Relaxed structures: Cd3Ga2SnO8

Biaxial strain was applied to Cd3Ga2SnO8 in the (001) plane. Positive strain is tensile. Indices refer to the conventional cell of the ordered crystal (Cm). The atoms and the rest of the lattice relaxed, so that the only stress is the imposed one.

Cd3Ga2SnO8 (Cm), -1.2% biaxial strain in the (001) plane, relaxed in LDA (VASP):
{"group": "Cm", "cell": {"a": 17.782, "b": 3.276, "c": 5.978, "beta": 96.42}, "sites": [["Cd", "2a", 0.0167, 0.5, 0.5087], ["Cd", "2a", 0.3288, 0, 0.1169], ["Cd", "2a", 0.3371, 0.5, 0.6128], ["Ga", "2a", 0.174, 0, 0.3899], ["Ga", "2a", 0.1785, 0.5, 0.894], ["O", "2a", 0.0662, 0, 0.318], ["O", "2a", 0.0693, 0.5, 0.8881], ["O", "2a", 0.167, 0.5, 0.5645], ["O", "2a", 0.18, 0, 0.0624], ["O", "2a", 0.2819, 0, 0.4294], ["O", "2a", 0.2851, 0.5, 0.9135], ["O", "2a", 0.4495, 0, 0.1184], ["O", "2a", 0.4559, 0.5, 0.6808], ["Sn", "2a", 0.01, 0, 0.0025]]}

Cd3Ga2SnO8 (Cm), +1.2% biaxial strain in the (001) plane, relaxed in LDA (VASP):
{"group": "Cm", "cell": {"a": 18.214, "b": 3.356, "c": 5.809, "beta": 97.61}, "sites": [["Cd", "2a", 0.1643, 0, 0.3781], ["Cd", "2a", 0.1679, 0.5, 0.8759], ["Cd", "2a", 0.4853, 0, 0.4992], ["Ga", "2a", 0.3217, 0, 0.1059], ["Ga", "2a", 0.3253, 0.5, 0.6109], ["O", "2a", 0.0461, 0, 0.3301], ["O", "2a", 0.0494, 0.5, 0.8882], ["O", "2a", 0.2159, 0, 0.0691], ["O", "2a", 0.2185, 0.5, 0.562], ["O", "2a", 0.3222, 0.5, 0.9447], ["O", "2a", 0.3306, 0, 0.4406], ["O", "2a", 0.431, 0, 0.1148], ["O", "2a", 0.4328, 0.5, 0.6775], ["Sn", "2a", 0.4891, 0.5, 0.003]]}

Cd3Ga2SnO8 (Cm), +2.4% biaxial strain in the (001) plane, relaxed in LDA (VASP):
{"group": "Cm", "cell": {"a": 18.43, "b": 3.395, "c": 5.73, "beta": 98.15}, "sites": [["Cd", "2a", 0.0141, 0.5, 0.4983], ["Cd", "2a", 0.3333, 0, 0.1264], ["Cd", "2a", 0.3352, 0.5, 0.6252], ["Ga", "2a", 0.1751, 0, 0.3883], ["Ga", "2a", 0.1782, 0.5, 0.8939], ["O", "2a", 0.0677, 0, 0.3252], ["O", "2a", 0.0689, 0.5, 0.885], ["O", "2a", 0.1704, 0.5, 0.5562], ["O", "2a", 0.1769, 0, 0.0513], ["O", "2a", 0.2814, 0, 0.4419], ["O", "2a", 0.2837, 0.5, 0.9386], ["O", "2a", 0.4509, 0, 0.1091], ["O", "2a", 0.4529, 0.5, 0.6655], ["Sn", "2a", 0.0113, 0, 0.9952]]}

Cd3Ga2SnO8 (Cm), +2.4% biaxial strain in the (001) plane, other dimensions held, relaxed in LDA (VASP):
{"group": "Cm", "cell": {"a": 18.43, "b": 3.395, "c": 5.894, "beta": 97.27}, "sites": [["Cd", "2a", 0.0153, 0.5, 0.5039], ["Cd", "2a", 0.3311, 0, 0.1181], ["Cd", "2a", 0.3352, 0.5, 0.6189], ["Ga", "2a", 0.1749, 0, 0.3879], ["Ga", "2a", 0.178, 0.5, 0.8937], ["O", "2a", 0.0673, 0, 0.3225], ["O", "2a", 0.069, 0.5, 0.8867], ["O", "2a", 0.1697, 0.5, 0.559], ["O", "2a", 0.1781, 0, 0.0551], ["O", "2a", 0.2819, 0, 0.4346], ["O", "2a", 0.2836, 0.5, 0.9276], ["O", "2a", 0.451, 0, 0.1159], ["O", "2a", 0.4541, 0.5, 0.6761], ["Sn", "2a", 0.0109, 0, 0.9999]]}
